Relaxed structures: Ga6AlP2As5

A uniaxial stress strained Ga6AlP2As5 along [100]. Positive strain is tensile. Indices refer to the conventional cell of the ordered crystal (Cm). The atoms and the rest of the lattice relaxed, so that the only stress is the imposed one.

Ga6AlP2As5 (Cm), relaxed in PBEsol (GPAW):
{"group": "Cm", "cell": {"a": 17.328, "b": 3.985, "c": 9.743, "beta": 111.93}, "sites": [["Al", "2a", 0.2858, 0, 0.8478], ["As", "2a", 0.0712, 0.5, 0.4647], ["As", "2a", 0.1458, 0, 0.1799], ["As", "2a", 0.2157, 0.5, 0.8901], ["As", "2a", 0.4272, 0, 0.0377], ["As", "2a", 0.497, 0.5, 0.7495], ["Ga", "2a", 0.0007, 0, 0.004], ["Ga", "2a", 0.0704, 0.5, 0.7156], ["Ga", "2a", 0.1452, 0, 0.4314], ["Ga", "2a", 0.2191, 0.5, 0.1454], ["Ga", "2a", 0.3531, 0.5, 0.5664], ["Ga", "2a", 0.4256, 0, 0.2894], ["P", "2a", 0.2856, 0, 0.6037], ["P", "2a", 0.3576, 0.5, 0.3244]]}

Ga6AlP2As5 (Cm), -1% uniaxial strain along [100], relaxed in PBE (VASP):
{"group": "Cm", "cell": {"a": 17.298, "b": 4.03, "c": 9.825, "beta": 111.55}, "sites": [["Al", "2a", 0.2858, 0, 0.8469], ["As", "2a", 0.0713, 0.5, 0.4648], ["As", "2a", 0.146, 0, 0.1801], ["As", "2a", 0.216, 0.5, 0.8902], ["As", "2a", 0.427, 0, 0.0379], ["As", "2a", 0.4969, 0.5, 0.7495], ["Ga", "2a", 0.0006, 0, 0.0039], ["Ga", "2a", 0.0704, 0.5, 0.7155], ["Ga", "2a", 0.1455, 0, 0.4318], ["Ga", "2a", 0.2196, 0.5, 0.1458], ["Ga", "2a", 0.3527, 0.5, 0.5657], ["Ga", "2a", 0.4252, 0, 0.2897], ["P", "2a", 0.2856, 0, 0.6035], ["P", "2a", 0.3575, 0.5, 0.3247]]}

Ga6AlP2As5 (Cm), -0.5% uniaxial strain along [100], relaxed in PBE (VASP):
{"group": "Cm", "cell": {"a": 17.385, "b": 4.023, "c": 9.824, "beta": 111.74}, "sites": [["Al", "2a", 0.2858, 0, 0.8471], ["As", "2a", 0.0713, 0.5, 0.4647], ["As", "2a", 0.146, 0, 0.18], ["As", "2a", 0.2159, 0.5, 0.8901], ["As", "2a", 0.427, 0, 0.0378], ["As", "2a", 0.4969, 0.5, 0.7494], ["Ga", "2a", 0.0006, 0, 0.0039], ["Ga", "2a", 0.0704, 0.5, 0.7155], ["Ga", "2a", 0.1456, 0, 0.4319], ["Ga", "2a", 0.2196, 0.5, 0.1459], ["Ga", "2a", 0.3527, 0.5, 0.5658], ["Ga", "2a", 0.4252, 0, 0.2897], ["P", "2a", 0.2856, 0, 0.6035], ["P", "2a", 0.3575, 0.5, 0.3247]]}

Ga6AlP2As5 (Cm), +0.5% uniaxial strain along [100], relaxed in PBE (VASP):
{"group": "Cm", "cell": {"a": 17.56, "b": 4.011, "c": 9.823, "beta": 112.12}, "sites": [["Al", "2a", 0.2858, 0, 0.8473], ["As", "2a", 0.0712, 0.5, 0.4645], ["As", "2a", 0.1459, 0, 0.18], ["As", "2a", 0.2158, 0.5, 0.89], ["As", "2a", 0.427, 0, 0.0376], ["As", "2a", 0.497, 0.5, 0.7492], ["Ga", "2a", 0.0007, 0, 0.004], ["Ga", "2a", 0.0705, 0.5, 0.7156], ["Ga", "2a", 0.1456, 0, 0.4321], ["Ga", "2a", 0.2196, 0.5, 0.1461], ["Ga", "2a", 0.3528, 0.5, 0.566], ["Ga", "2a", 0.4252, 0, 0.2897], ["P", "2a", 0.2856, 0, 0.6035], ["P", "2a", 0.3574, 0.5, 0.3246]]}

Ga6AlP2As5 (Cm), +1% uniaxial strain along [100], relaxed in PBE (VASP):
{"group": "Cm", "cell": {"a": 17.648, "b": 4.006, "c": 9.823, "beta": 112.3}, "sites": [["Al", "2a", 0.2858, 0, 0.8474], ["As", "2a", 0.0712, 0.5, 0.4644], ["As", "2a", 0.1459, 0, 0.1799], ["As", "2a", 0.2157, 0.5, 0.8899], ["As", "2a", 0.427, 0, 0.0375], ["As", "2a", 0.497, 0.5, 0.7491], ["Ga", "2a", 0.0008, 0, 0.004], ["Ga", "2a", 0.0705, 0.5, 0.7156], ["Ga", "2a", 0.1457, 0, 0.4322], ["Ga", "2a", 0.2196, 0.5, 0.1461], ["Ga", "2a", 0.3528, 0.5, 0.5661], ["Ga", "2a", 0.4252, 0, 0.2897], ["P", "2a", 0.2855, 0, 0.6035], ["P", "2a", 0.3574, 0.5, 0.3246]]}

Ga6AlP2As5 (Cm), +1% uniaxial strain along [100], relaxed in PBEsol (GPAW):
{"group": "Cm", "cell": {"a": 17.502, "b": 3.973, "c": 9.74, "beta": 112.31}, "sites": [["Al", "2a", 0.2858, 0, 0.848], ["As", "2a", 0.0711, 0.5, 0.4644], ["As", "2a", 0.1457, 0, 0.1798], ["As", "2a", 0.2155, 0.5, 0.89], ["As", "2a", 0.4272, 0, 0.0375], ["As", "2a", 0.497, 0.5, 0.7493], ["Ga", "2a", 0.0008, 0, 0.0041], ["Ga", "2a", 0.0705, 0.5, 0.7157], ["Ga", "2a", 0.1452, 0, 0.4316], ["Ga", "2a", 0.2192, 0.5, 0.1456], ["Ga", "2a", 0.3531, 0.5, 0.5666], ["Ga", "2a", 0.4257, 0, 0.2895], ["P", "2a", 0.2855, 0, 0.6037], ["P", "2a", 0.3575, 0.5, 0.3243]]}

Ga6AlP2As5 (Cm), +1% uniaxial strain along [100], other dimensions held, relaxed in PBE (VASP):
{"group": "Cm", "cell": {"a": 17.648, "b": 4.017, "c": 9.838, "beta": 112.13}, "sites": [["Al", "2a", 0.2858, 0, 0.8475], ["As", "2a", 0.0712, 0.5, 0.4644], ["As", "2a", 0.1458, 0, 0.1799], ["As", "2a", 0.2157, 0.5, 0.8899], ["As", "2a", 0.427, 0, 0.0374], ["As", "2a", 0.497, 0.5, 0.7491], ["Ga", "2a", 0.0008, 0, 0.004], ["Ga", "2a", 0.0705, 0.5, 0.7156], ["Ga", "2a", 0.1457, 0, 0.4322], ["Ga", "2a", 0.2196, 0.5, 0.1462], ["Ga", "2a", 0.3528, 0.5, 0.5661], ["Ga", "2a", 0.4252, 0, 0.2897], ["P", "2a", 0.2855, 0, 0.6035], ["P", "2a", 0.3573, 0.5, 0.3245]]}
